Relaxed structures: BaSr3S4

In BaSr3S4, a fraction x of the Sr atoms was replaced by Ca. Every composition used one cell of 8 atoms with 3 of these sites, and the atoms and the lattice relaxed.

BaSr3S4 (Cmmm), relaxed in vdW-DF2 (VASP):
{"group": "Cmmm", "cell": {"a": 8.84, "b": 12.495, "c": 4.416}, "sites": [["Ba", "2a", 0, 0, 0], ["S", "4h", 0.2402, 0.5, 0.5], ["S", "4i", 0, 0.2547, 0], ["Sr", "2b", 0, 0.5, 0], ["Sr", "4f", 0.25, 0.25, 0.5]]}

BaSr3S4 (Cmmm), relaxed in CAM-B3LYP (VASP):
{"group": "Cmmm", "cell": {"a": 8.723, "b": 12.328, "c": 4.361}, "sites": [["Ba", "2a", 0, 0, 0], ["S", "4h", 0.2406, 0.5, 0.5], ["S", "4i", 0, 0.2546, 0], ["Sr", "2b", 0, 0.5, 0], ["Sr", "4f", 0.25, 0.25, 0.5]]}

BaSr2CaS4 (Cmmm), relaxed in r2SCAN (our DFT code):
{"group": "Cmmm", "cell": {"a": 8.574, "b": 12.108, "c": 4.274}, "sites": [["Ba", "2a", 0, 0, 0], ["Ca", "2b", 0, 0.5, 0], ["S", "4h", 0.2317, 0.5, 0.5], ["S", "4i", 0, 0.2591, 0], ["Sr", "4f", 0.25, 0.25, 0.5]]}

BaSr2CaS4 (Cmmm), relaxed in vdW-DF2 (VASP):
{"group": "Cmmm", "cell": {"a": 8.716, "b": 12.312, "c": 4.348}, "sites": [["Ba", "2a", 0, 0, 0], ["Ca", "2b", 0, 0.5, 0], ["S", "4h", 0.2314, 0.5, 0.5], ["S", "4i", 0, 0.2593, 0], ["Sr", "4f", 0.25, 0.25, 0.5]]}

BaSr2CaS4 (Cmmm), relaxed in CAM-B3LYP (VASP):
{"group": "Cmmm", "cell": {"a": 8.602, "b": 12.149, "c": 4.294}, "sites": [["Ba", "2a", 0, 0, 0], ["Ca", "2b", 0, 0.5, 0], ["S", "4h", 0.2322, 0.5, 0.5], ["S", "4i", 0, 0.2589, 0], ["Sr", "4f", 0.25, 0.25, 0.5]]}

BaSrCa2S4 (Cmmm), relaxed in PBEsol (our DFT code):
{"group": "Cmmm", "cell": {"a": 8.394, "b": 11.849, "c": 4.19}, "sites": [["Ba", "2a", 0, 0, 0], ["Ca", "4f", 0.25, 0.25, 0.5], ["S", "4h", 0.2401, 0.5, 0.5], ["S", "4i", 0, 0.2546, 0], ["Sr", "2b", 0, 0.5, 0]]}

BaSrCa2S4 (Cmmm), relaxed in vdW-DF2 (VASP):
{"group": "Cmmm", "cell": {"a": 8.638, "b": 12.196, "c": 4.313}, "sites": [["Ba", "2a", 0, 0, 0], ["Ca", "4f", 0.25, 0.25, 0.5], ["S", "4h", 0.2397, 0.5, 0.5], ["S", "4i", 0, 0.2548, 0], ["Sr", "2b", 0, 0.5, 0]]}

BaSrCa2S4 (Cmmm), relaxed in HSE06 (VASP):
{"group": "Cmmm", "cell": {"a": 8.488, "b": 11.985, "c": 4.238}, "sites": [["Ba", "2a", 0, 0, 0], ["Ca", "4f", 0.25, 0.25, 0.5], ["S", "4h", 0.2405, 0.5, 0.5], ["S", "4i", 0, 0.2544, 0], ["Sr", "2b", 0, 0.5, 0]]}

BaCa3S4 (Cmmm), relaxed in vdW-DF2 (VASP):
{"group": "Cmmm", "cell": {"a": 8.494, "b": 11.988, "c": 4.231}, "sites": [["Ba", "2a", 0, 0, 0], ["Ca", "2b", 0, 0.5, 0], ["Ca", "4f", 0.25, 0.25, 0.5], ["S", "4h", 0.2304, 0.5, 0.5], ["S", "4i", 0, 0.2594, 0]]}

BaCa3S4 (Cmmm), relaxed in CAM-B3LYP (VASP):
{"group": "Cmmm", "cell": {"a": 8.385, "b": 11.831, "c": 4.18}, "sites": [["Ba", "2a", 0, 0, 0], ["Ca", "2b", 0, 0.5, 0], ["Ca", "4f", 0.25, 0.25, 0.5], ["S", "4h", 0.2312, 0.5, 0.5], ["S", "4i", 0, 0.259, 0]]}
